Relaxed structures: Ge11Si5

In Ge11Si5, one Ge atom in 44 (site 1 of 11) was replaced by C or As. All runs used one cell of 64 atoms, in which the atoms and the lattice relaxed.

Ge11Si5 (P1), relaxed in r2SCAN:
64
Lattice="-0.6028 -7.9095 6.8244 0.602 -7.9096 -6.8245 12.9694 1.978 0.0016" pbc="T T T"
Si 4.546 -5.932 -5.33
Ge 6.936 -5.932 -5.119
Ge 1.23 -7.91 -4.47
Ge 3.677 -7.91 -4.254
Ge 10.817 -7.909 -3.627
Ge 10.817 -3.954 -3.627
Ge 13.257 -7.909 -3.412
Ge 13.257 -3.954 -3.412
Si 7.49 -9.887 -2.749
Si 7.49 -5.932 -2.749
Ge 9.883 -9.886 -2.558
Ge 9.884 -5.931 -2.558
Ge 9.884 -1.977 -2.557
Si 4.282 -11.864 -1.913
Si 4.282 -7.91 -1.913
Si 4.282 -3.955 -1.913
Si 6.634 -11.864 -1.705
Si 6.634 -7.909 -1.705
Si 6.634 -3.954 -1.705
Ge 0.938 -13.842 -1.069
Ge 0.939 -9.887 -1.069
Ge 0.939 -5.932 -1.069
Ge 0.939 -1.977 -1.069
Ge 3.385 -13.842 -0.852
Ge 3.386 -9.887 -0.852
Ge 3.386 -5.932 -0.852
Ge 3.386 -1.977 -0.852
Ge 10.54 -13.841 -0.214
Ge 10.541 -9.886 -0.213
Ge 10.541 -5.932 -0.213
Ge 10.541 -1.977 -0.213
Ge 0.009 -11.864 0
Ge 0.01 -7.909 0
Ge 0.01 -3.955 0
Ge 0.01 0 0
Si 7.205 -11.864 0.611
Si 7.206 -7.909 0.611
Si 7.206 -3.954 0.611
Si 7.206 0 0.611
Ge 9.593 -11.864 0.842
Ge 9.593 -7.909 0.842
Ge 9.593 -3.954 0.842
Ge 9.593 0.001 0.842
Si 3.944 -9.887 1.495
Si 3.944 -5.932 1.495
Si 3.944 -1.977 1.495
Ge 6.334 -9.887 1.706
Ge 6.334 -5.932 1.706
Ge 6.334 -1.977 1.706
Ge 0.628 -11.864 2.354
Ge 0.628 -7.91 2.354
Ge 0.628 -3.955 2.354
Ge 3.074 -11.864 2.57
Ge 3.075 -7.91 2.57
Ge 3.075 -3.955 2.57
Ge 10.214 -7.909 3.197
Ge 10.214 -3.954 3.197
Ge 12.655 -7.909 3.412
Ge 12.655 -3.954 3.412
Si 6.888 -9.887 4.075
Si 6.888 -5.932 4.075
Ge 9.281 -5.931 4.267
Si 3.68 -7.91 4.912
Si 6.032 -7.909 5.12

Ge11Si5 (P1), relaxed in PBEsol:
64
Lattice="-0.602 -7.9044 6.8191 0.6009 -7.9045 -6.8193 12.9588 1.9771 0.0024" pbc="T T T"
Si 4.543 -5.928 -5.325
Ge 6.931 -5.928 -5.114
Ge 1.231 -7.904 -4.466
Ge 3.677 -7.904 -4.25
Ge 10.804 -7.903 -3.624
Ge 10.804 -3.951 -3.624
Ge 13.243 -7.903 -3.409
Ge 13.243 -3.951 -3.409
Si 7.479 -9.88 -2.745
Si 7.479 -5.928 -2.745
Ge 9.871 -9.879 -2.554
Ge 9.871 -5.927 -2.554
Ge 9.871 -1.975 -2.554
Si 4.282 -11.857 -1.911
Si 4.282 -7.905 -1.91
Si 4.282 -3.952 -1.91
Si 6.629 -11.856 -1.703
Si 6.629 -7.904 -1.703
Si 6.629 -3.952 -1.703
Ge 0.94 -13.833 -1.069
Ge 0.941 -9.881 -1.069
Ge 0.941 -5.928 -1.068
Ge 0.941 -1.976 -1.068
Ge 3.386 -13.833 -0.852
Ge 3.387 -9.881 -0.852
Ge 3.387 -5.928 -0.852
Ge 3.387 -1.976 -0.852
Ge 10.532 -13.832 -0.212
Ge 10.532 -9.88 -0.212
Ge 10.532 -5.927 -0.212
Ge 10.533 -1.975 -0.212
Ge 0.011 -11.857 0
Ge 0.011 -7.904 0
Ge 0.011 -3.952 0
Ge 0.011 0 0
Si 7.196 -11.856 0.609
Si 7.197 -7.904 0.609
Si 7.197 -3.952 0.609
Si 7.197 0 0.609
Ge 9.581 -11.855 0.841
Ge 9.582 -7.903 0.841
Ge 9.582 -3.951 0.841
Ge 9.582 0.001 0.841
Si 3.941 -9.881 1.494
Si 3.942 -5.928 1.494
Si 3.942 -1.976 1.494
Ge 6.329 -9.88 1.705
Ge 6.329 -5.928 1.705
Ge 6.33 -1.976 1.705
Ge 0.629 -11.857 2.353
Ge 0.629 -7.904 2.353
Ge 0.63 -3.952 2.353
Ge 3.075 -11.857 2.569
Ge 3.075 -7.904 2.569
Ge 3.075 -3.952 2.569
Ge 10.202 -7.903 3.195
Ge 10.203 -3.951 3.195
Ge 12.642 -7.903 3.41
Ge 12.642 -3.951 3.41
Si 6.878 -9.88 4.074
Si 6.878 -5.928 4.074
Ge 9.269 -5.927 4.265
Si 3.68 -7.905 4.909
Si 6.028 -7.904 5.116

Ge11Si5 (started in P1), relaxed in HSE06:
{"group": "Cm", "cell": {"a": 25.978, "b": 3.962, "c": 6.861, "beta": 95.06}, "sites": [["Ge", "2a", 0.0005, 0.5, 0.5001], ["Ge", "2a", 0.0944, 0, 0.0316], ["Ge", "2a", 0.0954, 0.5, 0.5318], ["Ge", "2a", 0.1274, 0.5, 0.8769], ["Ge", "2a", 0.1278, 0, 0.3749], ["Ge", "2a", 0.25, 0, 0.7501], ["Ge", "2a", 0.3722, 0, 0.1249], ["Ge", "2a", 0.3726, 0.5, 0.6233], ["Ge", "2a", 0.4674, 0, 0.1567], ["Ge", "2a", 0.4677, 0.5, 0.655], ["Ge", "2a", 0.4996, 0.5, 0.9999], ["Si", "2a", 0.2202, 0.5, 0.9109], ["Si", "2a", 0.2207, 0, 0.4028], ["Si", "2a", 0.25, 0.5, 0.2499], ["Si", "2a", 0.3413, 0.5, 0.2803], ["Si", "2a", 0.3428, 0, 0.781]]}

C substituting for Ge (site 1 of 11) in Ge11Si5 (P1), 1 in 44, relaxed in r2SCAN:
64
Lattice="-0.5992 -7.8599 6.7818 0.5986 -7.8601 -6.7821 12.8872 1.9655 0.001" pbc="T T T"
C 0.614 -7.86 -6.776
Si 4.52 -5.896 -5.299
Ge 6.903 -5.894 -5.091
Ge 1.134 -7.861 -4.765
Ge 3.584 -7.859 -4.298
Ge 10.737 -7.868 -3.601
Ge 10.75 -3.922 -3.606
Ge 13.17 -7.829 -3.483
Ge 13.18 -3.961 -3.483
Si 7.422 -9.838 -2.727
Si 7.42 -5.879 -2.73
Ge 9.809 -9.838 -2.535
Ge 9.81 -5.889 -2.547
Ge 9.824 -1.958 -2.537
Si 4.207 -11.826 -1.887
Si 4.201 -7.86 -1.947
Si 4.197 -3.896 -1.889
Si 6.571 -11.816 -1.684
Si 6.557 -7.858 -1.721
Si 6.556 -3.908 -1.685
Ge 0.934 -9.842 -1.122
Ge 0.939 -5.88 -1.117
Ge 0.797 -14.014 -0.899
Ge 3.359 -9.829 -0.855
Ge 0.799 -1.705 -0.9
Ge 3.282 -13.806 -0.823
Ge 3.365 -5.893 -0.845
Ge 3.286 -1.912 -0.821
Ge 10.819 -13.755 -0.179
Ge 10.474 -9.822 -0.207
Ge 10.475 -5.894 -0.22
Ge 10.48 -1.967 -0.205
Ge 0.005 -11.836 0.006
Ge 0.014 -7.861 -0.017
Ge 0.011 -3.883 0.009
Si 7.221 -11.82 0.595
Si 7.142 -7.859 0.591
Si 7.158 -3.928 0.609
Si 7.225 0.03 0.598
Ge 9.625 -11.838 0.817
Ge 9.519 -7.855 0.825
Ge 9.53 -3.932 0.833
Ge 9.627 0.048 0.82
Si 3.936 -9.834 1.478
Si 3.932 -5.898 1.497
Si 3.938 -1.953 1.483
Ge 6.327 -9.846 1.683
Ge 6.319 -5.895 1.72
Ge 6.327 -1.944 1.688
Ge 0.628 -7.863 2.336
Ge 0.611 -11.743 2.375
Ge 0.621 -3.972 2.377
Ge 3.048 -11.787 2.553
Ge 3.067 -7.868 2.56
Ge 3.061 -3.926 2.555
Ge 10.142 -7.852 3.169
Ge 10.153 -3.936 3.174
Ge 12.556 -7.807 3.475
Ge 12.567 -3.981 3.476
Si 6.844 -9.823 4.048
Si 6.896 -5.899 4.089
Ge 9.304 -5.893 4.307
Si 3.661 -7.858 4.893
Si 6.007 -7.858 5.096

C substituting for Ge (site 1 of 11) in Ge11Si5 (P1), 1 in 44, relaxed in PBEsol:
64
Lattice="-0.5978 -7.8568 6.7731 0.6 -7.8587 -6.7752 12.8693 1.9626 -0.0004" pbc="T T T"
C 0.614 -7.859 -6.77
Si 4.514 -5.897 -5.297
Ge 6.895 -5.893 -5.086
Ge 1.133 -7.861 -4.773
Ge 3.579 -7.859 -4.296
Ge 10.715 -7.87 -3.596
Ge 10.733 -3.922 -3.601
Ge 13.149 -7.828 -3.49
Ge 13.163 -3.965 -3.489
Si 7.406 -9.836 -2.724
Si 7.402 -5.881 -2.726
Ge 9.792 -9.841 -2.532
Ge 9.791 -5.888 -2.545
Ge 9.809 -1.959 -2.533
Si 4.199 -11.825 -1.885
Si 4.194 -7.858 -1.949
Si 4.189 -3.895 -1.886
Si 6.557 -11.813 -1.685
Si 6.544 -7.858 -1.724
Si 6.543 -3.91 -1.687
Ge 0.94 -9.838 -1.129
Ge 0.946 -5.88 -1.122
Ge 0.794 -14.019 -0.89
Ge 3.362 -9.826 -0.856
Ge 0.795 -1.695 -0.89
Ge 3.275 -13.803 -0.826
Ge 3.371 -5.894 -0.842
Ge 3.279 -1.913 -0.823
Ge 10.82 -13.752 -0.179
Ge 10.461 -9.816 -0.207
Ge 10.464 -5.895 -0.222
Ge 10.468 -1.972 -0.204
Ge 0.008 -11.831 0.004
Ge 0.019 -7.86 -0.017
Ge 0.016 -3.884 0.008
Si 7.215 -11.822 0.586
Si 7.125 -7.857 0.584
Si 7.145 -3.929 0.604
Si 7.219 0.033 0.594
Ge 9.619 -11.838 0.811
Ge 9.5 -7.852 0.817
Ge 9.515 -3.936 0.827
Ge 9.62 0.048 0.815
Si 3.936 -9.835 1.476
Si 3.931 -5.896 1.501
Si 3.938 -1.948 1.477
Ge 6.327 -9.847 1.678
Ge 6.317 -5.895 1.722
Ge 6.328 -1.943 1.685
Ge 0.633 -7.862 2.334
Ge 0.614 -11.734 2.374
Ge 0.625 -3.973 2.378
Ge 3.049 -11.786 2.549
Ge 3.072 -7.868 2.558
Ge 3.065 -3.921 2.551
Ge 10.122 -7.85 3.16
Ge 10.137 -3.935 3.166
Ge 12.535 -7.805 3.474
Ge 12.55 -3.983 3.475
Si 6.832 -9.822 4.045
Si 6.887 -5.894 4.091
Ge 9.295 -5.892 4.306
Si 3.658 -7.855 4.889
Si 6 -7.855 5.086

As substituting for Ge (site 1 of 11) in Ge11Si5 (P1), 1 in 44, relaxed in r2SCAN:
64
Lattice="-0.6082 -7.9244 6.8461 0.6073 -7.9243 -6.8461 12.9545 1.9819 -0.0099" pbc="T T T"
Si 4.552 -5.937 -5.346
Ge 6.946 -5.942 -5.14
Ge 1.238 -7.924 -4.439
Ge 3.693 -7.924 -4.278
Ge 10.795 -7.922 -3.641
Ge 10.797 -3.963 -3.642
Ge 13.237 -7.941 -3.437
Ge 13.237 -3.943 -3.437
Si 7.468 -9.905 -2.757
Si 7.469 -5.942 -2.756
Ge 9.863 -9.906 -2.572
Ge 9.864 -5.942 -2.567
Ge 9.865 -1.979 -2.573
Si 4.277 -11.888 -1.921
Si 4.273 -7.924 -1.923
Si 4.275 -3.961 -1.92
Si 6.631 -11.89 -1.709
Si 6.626 -7.923 -1.712
Si 6.628 -3.959 -1.708
Ge 0.949 -13.826 -1.09
Ge 0.943 -9.902 -1.081
Ge 0.943 -5.947 -1.08
Ge 0.95 -2.022 -1.09
Ge 3.399 -13.875 -0.85
Ge 3.388 -9.907 -0.858
Ge 3.388 -5.942 -0.856
Ge 3.4 -1.973 -0.85
Ge 10.471 -13.867 -0.227
Ge 10.523 -9.897 -0.228
Ge 10.528 -5.942 -0.223
Ge 10.525 -1.988 -0.228
Ge 0.005 -11.871 0.013
Ge 0.014 -7.925 -0.004
Ge 0.007 -3.977 0.013
As 0.01 0 0.002
Si 7.197 -11.89 0.597
Si 7.191 -7.924 0.597
Si 7.193 -3.962 0.599
Si 7.198 0.005 0.598
Ge 9.583 -11.867 0.843
Ge 9.575 -7.92 0.829
Ge 9.577 -3.965 0.83
Ge 9.584 -0.018 0.844
Si 3.942 -9.906 1.493
Si 3.942 -5.945 1.495
Si 3.944 -1.986 1.5
Ge 6.337 -9.906 1.703
Ge 6.336 -5.943 1.703
Ge 6.339 -1.98 1.705
Ge 0.632 -11.878 2.367
Ge 0.635 -7.925 2.352
Ge 0.634 -3.971 2.368
Ge 3.077 -11.881 2.578
Ge 3.079 -7.925 2.573
Ge 3.079 -3.967 2.578
Ge 10.191 -7.931 3.19
Ge 10.192 -3.954 3.191
Ge 12.632 -7.911 3.399
Ge 12.633 -3.974 3.399
Si 6.863 -9.906 4.086
Si 6.87 -5.943 4.091
Ge 9.269 -5.943 4.254
Si 3.677 -7.924 4.919
Si 6.028 -7.923 5.137

As substituting for Ge (site 1 of 11) in Ge11Si5 (P1), 1 in 44, relaxed in PBEsol:
64
Lattice="-0.6048 -7.9172 6.8359 0.6034 -7.9172 -6.836 12.9688 1.9805 -0.0017" pbc="T T T"
Si 4.555 -5.931 -5.336
Ge 6.948 -5.937 -5.128
Ge 1.24 -7.917 -4.433
Ge 3.697 -7.917 -4.269
Ge 10.802 -7.914 -3.627
Ge 10.804 -3.959 -3.629
Ge 13.243 -7.935 -3.427
Ge 13.245 -3.938 -3.427
Si 7.474 -9.896 -2.75
Si 7.475 -5.936 -2.748
Ge 9.867 -9.896 -2.561
Ge 9.869 -5.936 -2.555
Ge 9.87 -1.978 -2.562
Si 4.284 -11.878 -1.913
Si 4.281 -7.917 -1.915
Si 4.283 -3.957 -1.913
Si 6.636 -11.879 -1.704
Si 6.631 -7.916 -1.708
Si 6.633 -3.955 -1.703
Ge 0.952 -13.816 -1.086
Ge 0.947 -9.894 -1.082
Ge 0.948 -5.941 -1.081
Ge 0.953 -2.018 -1.087
Ge 3.393 -9.898 -0.856
Ge 3.393 -5.937 -0.854
Ge 3.403 -13.864 -0.847
Ge 3.405 -1.97 -0.847
Ge 10.487 -13.854 -0.221
Ge 10.536 -9.887 -0.221
Ge 10.543 -5.936 -0.215
Ge 10.538 -1.987 -0.221
Ge 0.003 -11.859 0.015
Ge 0.015 -7.917 -0.005
Ge 0.005 -3.975 0.015
As 0.009 0 0.002
Si 7.203 -11.88 0.601
Si 7.196 -7.916 0.6
Si 7.199 -3.959 0.603
Si 7.204 0.006 0.602
Ge 9.59 -11.856 0.847
Ge 9.58 -7.911 0.832
Ge 9.583 -3.961 0.834
Ge 9.592 -0.018 0.848
Si 3.95 -9.897 1.492
Si 3.95 -5.939 1.494
Si 3.952 -1.984 1.5
Ge 6.342 -9.897 1.703
Ge 6.342 -5.938 1.705
Ge 6.346 -1.977 1.706
Ge 0.641 -7.917 2.349
Ge 0.638 -11.864 2.368
Ge 0.64 -3.97 2.368
Ge 3.084 -11.87 2.578
Ge 3.086 -7.918 2.572
Ge 3.086 -3.964 2.577
Ge 10.201 -7.924 3.191
Ge 10.203 -3.949 3.193
Ge 12.641 -7.9 3.403
Ge 12.643 -3.972 3.403
Si 6.873 -9.897 4.083
Si 6.88 -5.938 4.088
Ge 9.278 -5.937 4.253
Si 3.69 -7.917 4.916
Si 6.038 -7.916 5.131

As substituting for Ge (site 1 of 11) in Ge11Si5 (P1), 1 in 44, relaxed in HSE06:
64
Lattice="-0.6069 -7.9309 6.8418 0.6053 -7.9297 -6.8405 12.9685 1.9839 -0.0057" pbc="T T T"
Si 4.557 -5.94 -5.339
Ge 6.949 -5.946 -5.131
Ge 1.244 -7.93 -4.441
Ge 3.704 -7.929 -4.275
Ge 10.801 -7.928 -3.634
Ge 10.803 -3.965 -3.636
Ge 13.243 -7.947 -3.432
Ge 13.244 -3.945 -3.432
Si 7.469 -9.913 -2.751
Si 7.47 -5.945 -2.751
Ge 9.867 -9.913 -2.568
Ge 9.868 -5.946 -2.564
Ge 9.87 -1.98 -2.569
Si 4.284 -11.896 -1.92
Si 4.281 -7.929 -1.922
Si 4.283 -3.963 -1.92
Si 6.636 -11.898 -1.708
Si 6.632 -7.929 -1.713
Si 6.633 -3.961 -1.708
Ge 0.957 -13.841 -1.084
Ge 0.952 -9.909 -1.079
Ge 0.952 -5.952 -1.079
Ge 0.958 -2.019 -1.085
Ge 3.399 -9.913 -0.856
Ge 3.4 -5.946 -0.855
Ge 3.412 -13.887 -0.847
Ge 3.413 -1.971 -0.847
Ge 10.486 -13.878 -0.223
Ge 10.53 -9.903 -0.224
Ge 10.536 -5.947 -0.22
Ge 10.532 -1.99 -0.225
Ge 0 -11.88 0.016
Ge 0.01 -7.93 -0.003
Ge 0.001 -3.98 0.016
As 0.011 0.001 0.001
Si 7.2 -11.9 0.601
Si 7.191 -7.93 0.6
Si 7.194 -3.966 0.602
Si 7.201 0.006 0.601
Ge 9.592 -11.876 0.847
Ge 9.579 -7.925 0.832
Ge 9.582 -3.969 0.833
Ge 9.593 -0.018 0.847
Si 3.949 -9.913 1.496
Si 3.949 -5.949 1.498
Si 3.952 -1.987 1.503
Ge 6.342 -9.913 1.707
Ge 6.342 -5.948 1.709
Ge 6.346 -1.982 1.708
Ge 0.638 -11.886 2.371
Ge 0.641 -7.931 2.353
Ge 0.64 -3.975 2.37
Ge 3.086 -11.89 2.578
Ge 3.089 -7.931 2.573
Ge 3.089 -3.969 2.577
Ge 10.199 -7.937 3.19
Ge 10.2 -3.957 3.191
Ge 12.639 -7.914 3.405
Ge 12.64 -3.979 3.405
Si 6.866 -9.913 4.087
Si 6.873 -5.948 4.093
Ge 9.278 -5.947 4.252
Si 3.689 -7.93 4.915
Si 6.037 -7.93 5.132
